Relaxed structures: Hf5ZrN6

One point defect at a time was put into Hf5ZrN6: N vacancy; Hf vacancy (site 2 of 2). The perfect cell has 36 atoms. Its lattice was held, and the atoms relaxed.

Hf5ZrN6 (P31m), relaxed in PBE:
{"group": "P31m", "cell": {"a": 5.482, "c": 5.459}, "sites": [["Hf", "2b", "1/3", "2/3", 0], ["Hf", "3c", 0, 0.3324, 0.5], ["N", "3c", 0, 0.6634, 0.2511], ["N", "3c", 0, 0.6635, 0.749], ["Zr", "1a", 0, 0, 0.0001]]}

A neutral N vacancy in Hf5ZrN6 (P31m), 36-atom cell, relaxed in PBE:
35
Lattice="5.4822 0 5.459 -2.7411 4.7477 5.459 -2.7411 -4.7477 5.459" pbc="T T T"
N -0.922 -1.598 4.106
N 1.846 -0.028 4.09
N -0.947 1.585 4.09
Zr 0.007 0.012 5.467
Hf 2.757 1.555 5.467
Hf -0.032 3.165 5.467
N 1.843 0.001 6.831
N -0.92 1.596 6.831
N -0.921 -1.596 6.901
Hf -1.843 -3.192 8.188
Hf 0.943 -1.578 8.18
Hf -1.838 0.027 8.18
Hf 3.663 -0.003 8.194
Hf 0.905 1.567 8.182
Hf -1.834 3.171 8.194
N 1.843 -3.165 9.548
N -3.662 0.013 9.548
N 1.871 0.012 9.547
N -0.925 1.626 9.547
N 1.819 3.15 9.529
Hf 2.731 -1.583 10.926
Zr 0.014 0.024 10.911
Hf -2.736 1.573 10.926
Hf 2.739 1.585 10.914
Hf 0.004 3.165 10.914
Zr 2.74 4.746 10.915
N -0.924 -1.6 12.223
N 1.82 -3.147 12.29
N -3.635 0.002 12.29
N 1.844 -0.003 12.287
N -0.925 1.596 12.287
N 1.819 3.15 12.288
Hf 0.922 -1.577 13.639
Hf -1.827 0.009 13.639
Hf 0.912 1.579 13.649

A neutral Hf vacancy (site 2 of 2) in Hf5ZrN6 (P31m), 36-atom cell, relaxed in PBE:
{"group": "R3", "cell": {"a": 9.495, "c": 16.377}, "sites": [["Hf", "3a", 0, 0, 0.0013], ["Hf", "3a", 0, 0, 0.6658], ["Hf", "9b", 0.0019, 0.3402, 0.9996], ["Hf", "9b", 0.2168, 0.1087, 0.4966], ["Hf", "9b", 0.2172, 0.109, 0.169], ["Hf", "9b", 0.2195, 0.1102, 0.8347], ["N", "9b", 0.1002, 0.5486, 0.0862], ["N", "9b", 0.1007, 0.5488, 0.9131], ["N", "9b", 0.1082, 0.5525, 0.7489], ["N", "9b", 0.1086, 0.5529, 0.5842], ["N", "9b", 0.1097, 0.2219, 0.7511], ["N", "9b", 0.1102, 0.223, 0.5836], ["Zr", "9b", 0.0026, 0.6619, 0.9996]]}
